Relaxed structures: Ca3Ni4In4

Films of Ca3Ni4In4 with (001) faces were cut to different thicknesses. Each has the bulk's composition, and bare surfaces. Indices refer to the conventional cell of the ordered crystal (I-43m). The in-plane lattice was held at the bulk's, and all atoms relaxed.

Ca3Ni4In4 (I-43m), relaxed in PBEsol:
{"group": "I-43m", "cell": {"a": 7.69}, "sites": [["Ca", "6b", 0, 0, 0.5], ["In", "8c", 0.2021, 0.2021, 0.2021], ["Ni", "8c", 0.1132, 0.1132, 0.8868]]}

The (001) surface of Ca3Ni4In4 (I-43m), 3.8 Å film, relaxed in r2SCAN:
11
Lattice="7.7386 0 0 0 7.7386 0 0 0 16.1094" pbc="T T F"
In 5.355 2.383 6.355
In 2.383 5.355 6.355
Ni 2.986 2.986 7.284
Ni 4.752 4.752 7.284
Ca 0 0 8.055
Ca 3.869 0 8.055
Ca 0 3.869 8.055
Ni 4.752 2.986 8.825
Ni 2.986 4.752 8.825
In 2.383 2.383 9.755
In 5.355 5.355 9.755

The (001) surface of Ca3Ni4In4 (I-43m), 3.8 Å film, relaxed in PBEsol:
11
Lattice="7.6899 0 0 0 7.6899 0 0 0 16.1094" pbc="T T F"
In 5.322 2.368 6.348
In 2.368 5.322 6.348
Ni 2.959 2.959 7.287
Ni 4.73 4.73 7.287
Ca 0 0 8.055
Ca 3.845 0 8.055
Ca 0 3.845 8.055
Ni 4.73 2.959 8.823
Ni 2.959 4.73 8.823
In 2.368 2.368 9.761
In 5.322 5.322 9.761

The (001) surface of Ca3Ni4In4 (I-43m), 7.7 Å film, relaxed in r2SCAN:
22
Lattice="7.7386 0 0 0 7.7386 0 0 0 19.9551" pbc="T T F"
In 5.32 2.418 6.405
In 2.418 5.32 6.405
Ni 2.992 2.992 7.288
Ni 4.746 4.746 7.288
Ca 0 0 7.981
Ca 3.869 0 8.006
Ca 0 3.869 8.006
Ni 4.734 3.005 8.96
Ni 3.005 4.734 8.96
In 2.297 2.297 9.629
In 5.441 5.441 9.629
In 6.167 1.572 10.326
In 1.572 6.167 10.326
Ni 0.864 0.864 10.995
Ni 6.874 6.874 10.995
Ca 3.869 0 11.949
Ca 0 3.869 11.949
Ca 3.869 3.869 11.974
Ni 6.862 0.877 12.667
Ni 0.877 6.862 12.667
In 1.451 1.451 13.55
In 6.287 6.287 13.55

The (001) surface of Ca3Ni4In4 (I-43m), 7.7 Å film, relaxed in PBEsol:
22
Lattice="7.6899 0 0 0 7.6899 0 0 0 19.9551" pbc="T T F"
In 5.302 2.388 6.426
In 2.388 5.302 6.426
Ni 2.966 2.966 7.292
Ni 4.724 4.724 7.292
Ca 0 0 7.99
Ca 3.845 0 8.035
Ca 0 3.845 8.035
Ni 4.704 2.986 8.958
Ni 2.986 4.704 8.958
In 2.287 2.287 9.642
In 5.403 5.403 9.642
In 6.132 1.558 10.313
In 1.558 6.132 10.313
Ni 0.859 0.859 10.997
Ni 6.831 6.831 10.997
Ca 3.845 0 11.921
Ca 0 3.845 11.921
Ca 3.845 3.845 11.965
Ni 6.811 0.879 12.663
Ni 0.879 6.811 12.663
In 1.457 1.457 13.529
In 6.232 6.232 13.529

The (001) surface of Ca3Ni4In4 (I-43m), 11.5 Å film, relaxed in r2SCAN:
33
Lattice="7.7386 0 0 0 7.7386 0 0 0 23.8008" pbc="T T F"
In 5.309 2.429 6.375
In 2.429 5.309 6.375
Ni 2.99 2.99 7.256
Ni 4.749 4.749 7.256
Ca 0 0 7.928
Ca 3.869 0 7.971
Ca 0 3.869 7.971
Ni 4.744 2.994 8.945
Ni 2.994 4.744 8.945
In 2.281 2.281 9.581
In 5.458 5.458 9.581
In 6.204 1.535 10.295
In 1.535 6.204 10.295
Ni 0.878 0.878 11.047
Ni 6.861 6.861 11.047
Ca 3.869 0 11.9
Ca 0 3.869 11.9
Ca 3.869 3.869 11.9
Ni 6.861 0.878 12.754
Ni 0.878 6.861 12.754
In 1.535 1.535 13.506
In 6.204 6.204 13.506
In 5.458 2.281 14.22
In 2.281 5.458 14.22
Ni 2.994 2.994 14.856
Ni 4.744 4.744 14.856
Ca 3.869 0 15.83
Ca 0 3.869 15.83
Ca 0 0 15.873
Ni 4.749 2.99 16.545
Ni 2.99 4.749 16.545
In 2.429 2.429 17.425
In 5.309 5.309 17.425

The (001) surface of Ca3Ni4In4 (I-43m), 11.5 Å film, relaxed in PBEsol:
33
Lattice="7.6899 0 0 0 7.6899 0 0 0 23.8008" pbc="T T F"
In 5.292 2.398 6.403
In 2.398 5.292 6.403
Ni 2.966 2.966 7.269
Ni 4.724 4.724 7.269
Ca 0 0 7.976
Ca 3.845 0 8.013
Ca 0 3.845 8.013
Ni 4.713 2.976 8.949
Ni 2.976 4.713 8.949
In 2.271 2.271 9.604
In 5.419 5.419 9.604
In 6.157 1.533 10.308
In 1.533 6.157 10.308
Ni 0.871 0.871 11.049
Ni 6.819 6.819 11.049
Ca 3.845 0 11.9
Ca 0 3.845 11.9
Ca 3.845 3.845 11.9
Ni 6.819 0.871 12.752
Ni 0.871 6.819 12.752
In 1.533 1.533 13.493
In 6.157 6.157 13.493
In 5.419 2.271 14.197
In 2.271 5.419 14.197
Ni 2.976 2.976 14.852
Ni 4.713 4.713 14.852
Ca 0 0 15.825
Ca 3.845 0 15.788
Ca 0 3.845 15.788
Ni 4.724 2.966 16.532
Ni 2.966 4.724 16.532
In 2.398 2.398 17.398
In 5.292 5.292 17.398
